Relaxed structures: HfZrO4

In HfZrO4, every Hf atom was replaced by Si, Ti, Ge or Nb. Each began in the structure of HfZrO4, and the atoms and the lattice relaxed within its symmetry.

GeZrO4 (P-4m2), held on the lattice of HfZrO4, relaxed in PBEsol (VASP):
{"group": "P-4m2", "cell": {"a": 3.569, "c": 5.154}, "sites": [["Ge", "1c", 0.5, 0.5, 0.5], ["O", "2g", 0, 0.5, 0.3338], ["O", "2g", 0, 0.5, 0.8173], ["Zr", "1a", 0, 0, 0]]}
